Relaxed structures: Ga2Al3As5

Hydrostatic pressure was applied to Ga2Al3As5. The atoms and the lattice relaxed at each pressure.

Ga2Al3As5 (Cm), relaxed in PBEsol (our DFT code):
{"group": "Cm", "cell": {"a": 13.295, "b": 4.011, "c": 9.818, "beta": 119.53}, "sites": [["Al", "2a", 0.0999, 0.5, 0.3997], ["Al", "2a", 0.2006, 0, 0.8001], ["Al", "2a", 0.3001, 0.5, 0.2005], ["As", "2a", 0.0002, 0, 0.75], ["As", "2a", 0.0997, 0.5, 0.1494], ["As", "2a", 0.1999, 0, 0.5495], ["As", "2a", 0.3001, 0.5, 0.9503], ["As", "2a", 0.3999, 0, 0.3505], ["Ga", "2a", 0.4, 0, 0.6006], ["Ga", "2a", 0.4998, 0.5, 0.9994]]}

Ga2Al3As5 (Cm), relaxed in LDA (CP2K):
{"group": "Cm", "cell": {"a": 13.196, "b": 3.982, "c": 9.747, "beta": 119.53}, "sites": [["Al", "2a", 0.1, 0.5, 0.3998], ["Al", "2a", 0.2007, 0, 0.8001], ["Al", "2a", 0.3001, 0.5, 0.2005], ["As", "2a", 0.0004, 0, 0.7501], ["As", "2a", 0.1, 0.5, 0.1499], ["As", "2a", 0.1996, 0, 0.5495], ["As", "2a", 0.2997, 0.5, 0.9502], ["As", "2a", 0.3999, 0, 0.3501], ["Ga", "2a", 0.3999, 0, 0.6005], ["Ga", "2a", 0.4997, 0.5, 0.9994]]}

Ga2Al3As5 (Cm), at 1 GPa, relaxed in PBEsol (our DFT code):
{"group": "Cm", "cell": {"a": 13.235, "b": 3.993, "c": 9.774, "beta": 119.53}, "sites": [["Al", "2a", 0.0999, 0.5, 0.3997], ["Al", "2a", 0.2006, 0, 0.8001], ["Al", "2a", 0.3001, 0.5, 0.2005], ["As", "2a", 0.0002, 0, 0.75], ["As", "2a", 0.0997, 0.5, 0.1493], ["As", "2a", 0.1999, 0, 0.5495], ["As", "2a", 0.3001, 0.5, 0.9503], ["As", "2a", 0.3999, 0, 0.3506], ["Ga", "2a", 0.4, 0, 0.6006], ["Ga", "2a", 0.4998, 0.5, 0.9994]]}

Ga2Al3As5 (Cm), at 1 GPa, relaxed in r2SCAN (our DFT code):
{"group": "Cm", "cell": {"a": 13.249, "b": 3.997, "c": 9.785, "beta": 119.52}, "sites": [["Al", "2a", 0.1, 0.5, 0.3999], ["Al", "2a", 0.2006, 0, 0.8001], ["Al", "2a", 0.3001, 0.5, 0.2004], ["As", "2a", 0.0003, 0, 0.7501], ["As", "2a", 0.0999, 0.5, 0.1498], ["As", "2a", 0.1997, 0, 0.5496], ["As", "2a", 0.2998, 0.5, 0.9502], ["As", "2a", 0.3999, 0, 0.3502], ["Ga", "2a", 0.3999, 0, 0.6004], ["Ga", "2a", 0.4997, 0.5, 0.9994]]}

Ga2Al3As5 (Cm), at 1 GPa, relaxed in mBEEF (VASP):
{"group": "Cm", "cell": {"a": 13.256, "b": 3.999, "c": 9.811, "beta": 119.56}, "sites": [["Al", "2a", 0.1004, 0.5, 0.4005], ["Al", "2a", 0.2007, 0, 0.7996], ["Al", "2a", 0.299, 0.5, 0.2003], ["As", "2a", 0.0013, 0, 0.7511], ["As", "2a", 0.0991, 0.5, 0.15], ["As", "2a", 0.2008, 0, 0.5502], ["As", "2a", 0.2982, 0.5, 0.9501], ["As", "2a", 0.3999, 0, 0.3491], ["Ga", "2a", 0.4028, 0, 0.6008], ["Ga", "2a", 0.4977, 0.5, 0.9983]]}

Ga2Al3As5 (Cm), at 1 GPa, relaxed in LDA (CP2K):
{"group": "Cm", "cell": {"a": 13.139, "b": 3.965, "c": 9.704, "beta": 119.53}, "sites": [["Al", "2a", 0.0999, 0.5, 0.3998], ["Al", "2a", 0.2007, 0, 0.8001], ["Al", "2a", 0.3001, 0.5, 0.2005], ["As", "2a", 0.0005, 0, 0.7501], ["As", "2a", 0.1, 0.5, 0.1498], ["As", "2a", 0.1995, 0, 0.5495], ["As", "2a", 0.2997, 0.5, 0.9502], ["As", "2a", 0.3999, 0, 0.3501], ["Ga", "2a", 0.3999, 0, 0.6005], ["Ga", "2a", 0.4997, 0.5, 0.9994]]}

Ga2Al3As5 (Cm), at 2 GPa, relaxed in PBEsol (our DFT code):
{"group": "Cm", "cell": {"a": 13.178, "b": 3.976, "c": 9.732, "beta": 119.53}, "sites": [["Al", "2a", 0.0999, 0.5, 0.3997], ["Al", "2a", 0.2006, 0, 0.8001], ["Al", "2a", 0.3001, 0.5, 0.2005], ["As", "2a", 0.0002, 0, 0.75], ["As", "2a", 0.0996, 0.5, 0.1493], ["As", "2a", 0.1999, 0, 0.5495], ["As", "2a", 0.3001, 0.5, 0.9503], ["As", "2a", 0.3999, 0, 0.3506], ["Ga", "2a", 0.4, 0, 0.6007], ["Ga", "2a", 0.4998, 0.5, 0.9993]]}

Ga2Al3As5 (Cm), at 2 GPa, relaxed in r2SCAN (our DFT code):
{"group": "Cm", "cell": {"a": 13.194, "b": 3.98, "c": 9.745, "beta": 119.52}, "sites": [["Al", "2a", 0.0999, 0.5, 0.3998], ["Al", "2a", 0.2006, 0, 0.8001], ["Al", "2a", 0.3001, 0.5, 0.2004], ["As", "2a", 0.0003, 0, 0.7501], ["As", "2a", 0.0999, 0.5, 0.1497], ["As", "2a", 0.1997, 0, 0.5496], ["As", "2a", 0.2999, 0.5, 0.9502], ["As", "2a", 0.3999, 0, 0.3502], ["Ga", "2a", 0.3999, 0, 0.6004], ["Ga", "2a", 0.4997, 0.5, 0.9994]]}

Ga2Al3As5 (Cm), at 2 GPa, relaxed in mBEEF (VASP):
{"group": "Cm", "cell": {"a": 13.207, "b": 3.984, "c": 9.764, "beta": 119.75}, "sites": [["Al", "2a", 0.1009, 0.5, 0.4007], ["Al", "2a", 0.2006, 0, 0.8004], ["Al", "2a", 0.2996, 0.5, 0.2006], ["As", "2a", 0.0007, 0, 0.7504], ["As", "2a", 0.0997, 0.5, 0.1504], ["As", "2a", 0.2004, 0, 0.5507], ["As", "2a", 0.2987, 0.5, 0.9506], ["As", "2a", 0.4004, 0, 0.3489], ["Ga", "2a", 0.4009, 0, 0.5988], ["Ga", "2a", 0.4979, 0.5, 0.9984]]}

Ga2Al3As5 (Cm), at 2 GPa, relaxed in LDA (CP2K):
{"group": "Cm", "cell": {"a": 13.084, "b": 3.949, "c": 9.664, "beta": 119.53}, "sites": [["Al", "2a", 0.0999, 0.5, 0.3998], ["Al", "2a", 0.2007, 0, 0.8001], ["Al", "2a", 0.3001, 0.5, 0.2005], ["As", "2a", 0.0005, 0, 0.7501], ["As", "2a", 0.1, 0.5, 0.1498], ["As", "2a", 0.1995, 0, 0.5495], ["As", "2a", 0.2997, 0.5, 0.9502], ["As", "2a", 0.3999, 0, 0.3501], ["Ga", "2a", 0.3999, 0, 0.6005], ["Ga", "2a", 0.4997, 0.5, 0.9994]]}

Ga2Al3As5 (Cm), at 4 GPa, relaxed in PBEsol (our DFT code):
{"group": "Cm", "cell": {"a": 13.073, "b": 3.944, "c": 9.655, "beta": 119.53}, "sites": [["Al", "2a", 0.0999, 0.5, 0.3996], ["Al", "2a", 0.2006, 0, 0.8], ["Al", "2a", 0.3001, 0.5, 0.2005], ["As", "2a", 0.0002, 0, 0.75], ["As", "2a", 0.0996, 0.5, 0.1492], ["As", "2a", 0.1999, 0, 0.5494], ["As", "2a", 0.3001, 0.5, 0.9503], ["As", "2a", 0.3999, 0, 0.3507], ["Ga", "2a", 0.4, 0, 0.6008], ["Ga", "2a", 0.4998, 0.5, 0.9993]]}

Ga2Al3As5 (Cm), at 4 GPa, relaxed in r2SCAN (our DFT code):
{"group": "Cm", "cell": {"a": 13.094, "b": 3.95, "c": 9.67, "beta": 119.52}, "sites": [["Al", "2a", 0.0999, 0.5, 0.3998], ["Al", "2a", 0.2007, 0, 0.8001], ["Al", "2a", 0.3001, 0.5, 0.2005], ["As", "2a", 0.0004, 0, 0.7501], ["As", "2a", 0.0998, 0.5, 0.1497], ["As", "2a", 0.1997, 0, 0.5495], ["As", "2a", 0.2999, 0.5, 0.9502], ["As", "2a", 0.3999, 0, 0.3503], ["Ga", "2a", 0.3999, 0, 0.6005], ["Ga", "2a", 0.4997, 0.5, 0.9994]]}

Ga2Al3As5 (Cm), at 4 GPa, relaxed in LDA (CP2K):
{"group": "Cm", "cell": {"a": 12.984, "b": 3.918, "c": 9.59, "beta": 119.53}, "sites": [["Al", "2a", 0.0999, 0.5, 0.3997], ["Al", "2a", 0.2007, 0, 0.8001], ["Al", "2a", 0.3001, 0.5, 0.2005], ["As", "2a", 0.0005, 0, 0.7501], ["As", "2a", 0.1, 0.5, 0.1499], ["As", "2a", 0.1995, 0, 0.5494], ["As", "2a", 0.2997, 0.5, 0.9502], ["As", "2a", 0.3999, 0, 0.3501], ["Ga", "2a", 0.3999, 0, 0.6006], ["Ga", "2a", 0.4998, 0.5, 0.9994]]}
